Computed properties of Li4SiO4 (P42/nmc)

Li4SiO4 was built from Ag4SiO4 (P42/n) by replacing Ag by Li.

r2SCAN: meta-GGA DFT (VASP), gave the structure
HSE06: hybrid DFT (VASP), at the r2SCAN geometry
PBEsol: plane-wave DFT (VASP), relaxed for itself

Computing times, on virtual CPUs of a shared Intel Xeon server
Method | k-points | One run
r2SCAN (VASP) | 3×3×5 | 5.6 min on 1 CPU
PBEsol (VASP) | 3×3×5 | 62 s on 1 CPU
DD-r2SCANH (VASP) | 2×2×3 | 4.5 min on 4 CPUs
HSE06 (VASP) | 2×2×3 | 2.3 min on 4 CPUs
HSE06+BSE (VASP) | 3×3×5 | 18 min on 16 CPUs
One run is the wall time to compute the 18-atom cell from scratch, at fixed geometry with those k-points, plus any analysis of its bands, orbitals and charges, which differs between methods. One run of DD-r2SCANH (VASP) leaves out the run for its permittivity. The time of a method with +BSE in its name includes its semilocal bands and screening, but not the run whose gap it borrows.

An atom moved by 1.0 Å as the cell relaxed, so its bonds may not be those that it was built with. Optical values are for the mean permittivity over polarisations, from direct transitions, broadened by 0.1 eV or more, and lack excitons, local fields and phonons. They have a k-mesh of their own (6×6×10), which can leave them a few per cent off. For HSE06 they come from the transitions of r2SCAN, all moved by the difference between the direct gaps, which can jump by a few tenths of an eV where that gap changes its k-point or its bands. The onset of absorption is not the band gap. In tests on known crystals, it was typically 23% too low in PBEsol and 8% too low in r2SCAN, but 9% too high with the hybrid HSE06. In tests on transparent crystals, the index at 589 nm was typically 11% too high in PBEsol and 6% too high in r2SCAN, and 3 or 4% off with the hybrid HSE06.

The crystal is tetragonal (P42/nmc). Its primitive cell in POSCAR format:
Li4SiO4
1.0
6.2355 0 0
0 6.2355 0
0 0 4.689
O Si Li
8 2 8
Direct
0.7853 0 0.8
0.7147 0.5 0.7
0.5 0.2853 0.3
0 0.2147 0.2
0.2147 0 0.8
0.2853 0.5 0.7
0.5 0.7147 0.3
0 0.7853 0.2
0 0 0
0.5 0.5 0.5
0.7154 0.2846 0
0.7846 0.2154 0.5
0.2154 0.2154 0.5
0.2846 0.2846 0
0.2846 0.7154 0
0.2154 0.7846 0.5
0.7846 0.7846 0.5
0.7154 0.7154 0

At 0 K, PBEsol finds it unstable, with imaginary vibration at the zone centre (down to 64i cm⁻¹).

Property | r2SCAN | HSE06 | PBEsol
Band gap (eV) | 6.16 | 7.20 | 5.28
Formation energy (eV/atom) | −2.540 | n/a | −2.380
Volume per atom (Å³) | 10.13 | n/a | 10.25
Onset of strong absorption (10 per μm), in eV | 7.09 | 8.03 | 6.22
Reflectance at 589 nm (%) | 5.0 | 4.4 | 6.0
Refractive index at 589 nm | 1.57 | 1.53 | 1.65

In r2SCAN the gap is direct; the valence edge is mainly O p; the conduction edge is mainly O s and Li s. The hybrid DD-r2SCANH in the program VASP disagrees on the band gap, giving 9.55 eV. Excitons were added by the Bethe-Salpeter equation (HSE06+BSE, in VASP), on r2SCAN bands moved rigidly to the gap of HSE06. In tests, such excitons' binding energies lay 10 to 90% above those of published calculations. The ions are held still. In a polar crystal their screening weakens the real binding, at times severalfold if it is well under 1 eV. The equation's k-mesh and limited bands can put its refractive index 5% off, or 10% near the absorption edge. HSE06's gap is often 1 to 3 eV too narrow in a wide-gap crystal, and about 1 eV in a thin film, which puts the excitons too low by as much, and an index up to 15% too high. In HSE06+BSE, the lowest direct exciton's binding energy is 1.48 eV, the lowest bright exciton's energy is 5.76 eV, the onset of strong absorption is 5.67 eV and the mean refractive index at 589 nm is 1.66. The binding energy counts from the smallest direct gap, and that exciton is dark or weak.